Relaxed structures: Zr3Sn

One point defect at a time was put into Zr3Sn: Sn-on-Zr antisite (next to 8 Zr); Sn vacancy; Zr-on-Sn antisite. The perfect cell has 32 atoms. Its lattice was held, and the atoms relaxed.

A neutral Sn-on-Zr antisite (next to 8 Zr) in Zr3Sn (Fm-3m), 32-atom cell, relaxed in PBEsol:
{"group": "Fm-3m", "cell": {"a": 13.982}, "sites": [["Sn", "4a", 0, 0, 0], ["Sn", "8c", 0.25, 0.25, 0.25], ["Sn", "24e", 0, 0, 0.2598], ["Zr", "4b", 0, 0, 0.5], ["Zr", "24d", 0, 0.25, 0.25], ["Zr", "32f", 0.1232, 0.1232, 0.1232], ["Zr", "32f", 0.1272, 0.1272, 0.3728]]}

A neutral Sn vacancy in Zr3Sn (Fm-3m), 32-atom cell, relaxed in PBEsol:
{"group": "Fm-3m", "cell": {"a": 13.982}, "sites": [["Sn", "4a", 0, 0, 0], ["Sn", "24d", 0, 0.25, 0.25], ["Zr", "8c", 0.25, 0.25, 0.25], ["Zr", "24e", 0, 0, 0.2428], ["Zr", "32f", 0.117, 0.117, 0.383], ["Zr", "32f", 0.1271, 0.1271, 0.1271]]}

A neutral Zr-on-Sn antisite in Zr3Sn (Fm-3m), 32-atom cell, relaxed in PBEsol:
{"group": "Fm-3m", "cell": {"a": 13.982}, "sites": [["Sn", "4a", 0, 0, 0], ["Sn", "24d", 0, 0.25, 0.25], ["Zr", "4b", 0, 0, 0.5], ["Zr", "8c", 0.25, 0.25, 0.25], ["Zr", "24e", 0, 0, 0.2506], ["Zr", "32f", 0.1259, 0.1259, 0.3741], ["Zr", "32f", 0.1264, 0.1264, 0.1264]]}
